Tetragonal ScInAl2N4 from first principles

The starting structure is that of AlN (F-43m), with 1/4 of the Al replaced by Sc and 1/4 of the Al replaced by In in one ordered arrangement.

The geometry is from r2SCAN (VASP, 520 eV cutoff) under symmetry constraints. Values from the hybrid HSE06 (VASP) follow a separate relaxation.

Computing times, on virtual CPUs of a shared Intel Xeon server
Method | k-points | One run
r2SCAN (VASP) | 8×8×3 | not given
rSCAN (GPAW) | 8×8×3 | 4.8 min on 2 CPUs
TASK (GPAW) | 8×8×3 | 2.2 min on 2 CPUs
DD-r2SCANH (VASP) | 4×4×2 | not given
HSE06 (VASP) | 5×5×2 | not given
One run is the wall time to compute the 8-atom cell from scratch, at fixed geometry with those k-points, plus any analysis of its bands, orbitals and charges, which differs between methods. One run of DD-r2SCANH (VASP) leaves out the run for its permittivity. Semilocal runs correct the energies, forces and stresses of HSE06 (VASP) for a coarse k-mesh, and a single run's time leaves them out.

A mobility here is the drift mobility that phonons alone allow, with no impurities, defects or alloy disorder; a Hall mobility can be 0.6 to 2 times that. It is from the Boltzmann equation at the r2SCAN geometry, with bands fitted to a separate HSE06 run and spin–orbit coupling added. The phonons and couplings are PBEsol's, as the program for them takes no meta-GGA. The phonons are adjusted to match the speeds of sound and zone-centre vibrations of r2SCAN (VASP), and PBEsol's permittivity is lowered by a rule tuned to measured ones. In tests with r2SCAN the mobility was 0.7 to 1.2 times the highest measured one for the purest crystals (Si, Ge, GaAs and InP). Across 33 crystals this ratio was typically 1.3, as it was with PBEsol, and between 0.8 and 5 in four cases out of five. A change of under about 10% can be numerical. The HSE06 k-mesh is coarse, which can put its gap about 0.05 eV off.

The crystal is tetragonal (P-4m2). Its primitive cell in fractional coordinates:
a, b, c = 3.281, 3.281, 9.359 Å; α, β, γ = 90°, 90°, 90°
N 0.5 0 0.8625
N 0 0.5 0.6472
N 0.5 0 0.3528
N 0 0.5 0.1375
Al 0.5 0.5 0.7534
Al 0.5 0.5 0.2466
Sc 0 0 0
In 0 0 0.5

At 0 K, r2SCAN finds no imaginary vibration at the zone centre.

Property | r2SCAN | HSE06
Band gap (eV) | 2.38 | 3.12
Formation energy (eV/atom) | −1.239 | −1.112
Volume per atom (Å³) | 12.59 | 12.53
Electron mobility at 300 K (mean over directions), in cm²/(V s) | 738 | n/a

In r2SCAN the gap is indirect; the valence edge is mainly N p.